SnSi7C4 (P3m1)

The starting structure is that of Si (Fd-3m), with 1/12 of the Si replaced by Sn and 1/3 of the Si replaced by C in one ordered arrangement.

Structure relaxed by rev-vdW-DF2 in the program VASP.

Computing times, on virtual CPUs of a shared server
Method | k-points | One run
rev-vdW-DF2 (VASP) | 11×11×2 | not given
r2SCAN (GPAW) | 11×11×2 | 7.6 min on 2 CPUs
One run is the wall time to compute the 12-atom cell from scratch, at fixed geometry with those k-points, plus any analysis of its bands, orbitals and charges, which differs between methods.

A machine-learned potential finds that this structure, once disturbed, distorts and gains at least 40 meV per atom. The density of states is a broadened average over interpolated bands, and can be 20% or more from the value at the Fermi level itself. The formation energy's elemental references include diamond-cubic C.

The crystal is trigonal (P3m1). Its primitive cell in extended XYZ format, in Å:
12
Lattice="3.144 0 0 -1.572 2.7228 0 0 0 19.6786" pbc="T T T"
C 0 0 3.651
C 0 1.815 6.17
C 1.572 0.908 8.67
C 0 0 13.727
Si 1.572 0.908 2.996
Si 0 0 5.519
Si 0 1.815 8.036
Si 0 0 11.869
Si 1.572 0.908 10.548
Si 0 1.815 14.4
Si 1.572 0.908 0.581
Sn 0 1.815 17.145

In rev-vdW-DF2 it is unstable against its elements.

Property | rev-vdW-DF2
Formation energy (eV/atom) | 0.128
Volume per atom (Å³) | 14.04
Density of states within 0.4 eV of E_F (states/eV per atom) | 0.21

It has no band gap in rev-vdW-DF2.